Relaxed structures: Mg2CdHg2S5

In Mg2CdHg2S5, every S atom was replaced by Se or Te. Each began in the structure of Mg2CdHg2S5, and the atoms and the lattice relaxed within its symmetry.

Mg2CdHg2Se5 (I-4m2), held on the lattice of Mg2CdHg2S5, relaxed in LDA (VASP):
{"group": "I-4m2", "cell": {"a": 4.076, "c": 28.24}, "sites": [["Cd", "2b", 0, 0, 0.5], ["Hg", "4e", 0, 0, 0.1043], ["Mg", "4e", 0, 0, 0.2967], ["Se", "2c", 0, 0.5, 0.25], ["Se", "4f", 0, 0.5, 0.0513], ["Se", "4f", 0, 0.5, 0.6572]]}
